Relaxed structures: GeSi5

In GeSi5, every Ge atom was replaced by C or Sn. Each began in the structure of GeSi5, and the atoms and the lattice relaxed within its symmetry.

GeSi5 (P3m1), relaxed in LDA (VASP):
{"group": "P3m1", "cell": {"a": 3.849, "c": 9.426}, "sites": [["Ge", "1a", 0, 0, 0.5], ["Si", "1a", 0, 0, 0.7531], ["Si", "1b", "1/3", "2/3", 0.1654], ["Si", "1b", "1/3", "2/3", 0.4135], ["Si", "1c", "2/3", "1/3", 0.0835], ["Si", "1c", "2/3", "1/3", 0.8346]]}

GeSi5 (P3m1), relaxed in revTPSS (VASP):
{"group": "P3m1", "cell": {"a": 3.874, "c": 9.489}, "sites": [["Ge", "1a", 0, 0, 0.5001], ["Si", "1a", 0, 0, 0.7542], ["Si", "1b", "1/3", "2/3", 0.1649], ["Si", "1b", "1/3", "2/3", 0.4124], ["Si", "1c", "2/3", "1/3", 0.0835], ["Si", "1c", "2/3", "1/3", 0.835]]}

CSi5 (P3m1), relaxed in r2SCAN (our DFT code):
{"group": "P3m1", "cell": {"a": 3.598, "c": 8.976}, "sites": [["C", "1a", 0, 0, 0.5051], ["Si", "1a", 0, 0, 0.7184], ["Si", "1b", "1/3", "2/3", 0.1817], ["Si", "1b", "1/3", "2/3", 0.4426], ["Si", "1c", "2/3", "1/3", 0.0813], ["Si", "1c", "2/3", "1/3", 0.8209]]}

CSi5 (P3m1), relaxed in LDA (VASP):
{"group": "P3m1", "cell": {"a": 3.552, "c": 8.974}, "sites": [["C", "1a", 0, 0, 0.5039], ["Si", "1a", 0, 0, 0.7158], ["Si", "1b", "1/3", "2/3", 0.1841], ["Si", "1b", "1/3", "2/3", 0.4439], ["Si", "1c", "2/3", "1/3", 0.0803], ["Si", "1c", "2/3", "1/3", 0.822]]}

SnSi5 (P3m1), relaxed in r2SCAN (our DFT code):
{"group": "P3m1", "cell": {"a": 3.978, "c": 9.791}, "sites": [["Si", "1a", 0, 0, 0.7667], ["Si", "1b", "1/3", "2/3", 0.1588], ["Si", "1b", "1/3", "2/3", 0.398], ["Si", "1c", "2/3", "1/3", 0.0832], ["Si", "1c", "2/3", "1/3", 0.8419], ["Sn", "1a", 0, 0, 0.5014]]}

SnSi5 (P3m1), relaxed in LDA (VASP):
{"group": "P3m1", "cell": {"a": 3.948, "c": 9.717}, "sites": [["Si", "1a", 0, 0, 0.7666], ["Si", "1b", "1/3", "2/3", 0.1585], ["Si", "1b", "1/3", "2/3", 0.3982], ["Si", "1c", "2/3", "1/3", 0.0832], ["Si", "1c", "2/3", "1/3", 0.8415], ["Sn", "1a", 0, 0, 0.502]]}

SnSi5 (P3m1), relaxed in revTPSS (VASP):
{"group": "P3m1", "cell": {"a": 3.972, "c": 9.804}, "sites": [["Si", "1a", 0, 0, 0.7678], ["Si", "1b", "1/3", "2/3", 0.158], ["Si", "1b", "1/3", "2/3", 0.3965], ["Si", "1c", "2/3", "1/3", 0.0831], ["Si", "1c", "2/3", "1/3", 0.8423], ["Sn", "1a", 0, 0, 0.5023]]}

SnSi5 (P3m1), held on the lattice of GeSi5, relaxed in r2SCAN (our DFT code):
{"group": "P3m1", "cell": {"a": 3.874, "c": 9.483}, "sites": [["Si", "1a", 0, 0, 0.768], ["Si", "1b", "1/3", "2/3", 0.1571], ["Si", "1b", "1/3", "2/3", 0.3972], ["Si", "1c", "2/3", "1/3", 0.0835], ["Si", "1c", "2/3", "1/3", 0.8411], ["Sn", "1a", 0, 0, 0.5031]]}

SnSi5 (P3m1), held on the lattice of GeSi5, relaxed in LDA (VASP):
{"group": "P3m1", "cell": {"a": 3.85, "c": 9.423}, "sites": [["Si", "1a", 0, 0, 0.7686], ["Si", "1b", "1/3", "2/3", 0.1562], ["Si", "1b", "1/3", "2/3", 0.3968], ["Si", "1c", "2/3", "1/3", 0.0836], ["Si", "1c", "2/3", "1/3", 0.8408], ["Sn", "1a", 0, 0, 0.5041]]}
